Computed properties of SrLa4HgSe8 (I-4)

SrLa4HgSe8 was derived from CaLa4CdSe8 (I-4; itself made from CaLa2S4 by substitution) by replacing Cd by Hg, then replacing Ca by Sr.

Quantum ESPRESSO relaxed the cell in PBE, with GBRV 1.5 ultrasoft PBE pseudopotentials, cutoffs of 45 Ry for the orbitals and 360 Ry for the density, and Gaussian smearing of 0.02 eV. That geometry also served for the hybrid HSE03 (VASP). A copy was also relaxed with the machine-learned potential PET-MAD-S 1.6.

Computing times, on virtual CPUs of a shared server
Method | k-points | One run
PBE (Quantum ESPRESSO) | 4×4×4 | 4.2 min on 8 CPUs
HSE03 (VASP) | 2×2×2 | not given
PET-MAD-S 1.6 | n/a | under 1 s on 1 CPU
One run is the wall time to compute the 14-atom cell from scratch, at fixed geometry with those k-points, plus any analysis of its bands, orbitals and charges, which differs between methods.

A machine-learned potential finds that this structure, once disturbed, distorts and gains at least 20 meV per atom. Spin-orbit coupling is left out of the properties listed below, though the crystal holds Hg.

Property | PBE | HSE03 | PET-MAD-S 1.6
Band gap (eV) | 0.40 | 0.97 | n/a
Formation energy (eV/atom) | −1.722 | n/a | −2.013
Volume per atom (Å³) | 27.41 | n/a | 27.21

In PBE the gap is direct; the valence edge is mainly Se p; the conduction edge is mainly Hg s and Se p. PBE in the program GPAW has no result, as it didn't converge within the allowed steps. RPBE in the program GPAW has no result, as it didn't converge within the allowed steps.

At 0 K, PET-MAD-S 1.6 finds a vibration that is very soft or unstable.

data_SrLa4HgSe8
_symmetry_space_group_name_H-M 'I-4'
_symmetry_Int_Tables_number 82
_cell_length_a 9.071
_cell_length_b 9.071
_cell_length_c 9.329
_cell_angle_alpha 90
_cell_angle_beta 90
_cell_angle_gamma 90
loop_
_atom_site_label
_atom_site_fract_x
_atom_site_fract_y
_atom_site_fract_z
Sr1 0 0.5 0.25
Se1 0.3197 0.4166 0.179
Se2 0.3122 0.058 0.0497
Hg1 0 0 0
La1 0.2422 0.1325 0.3651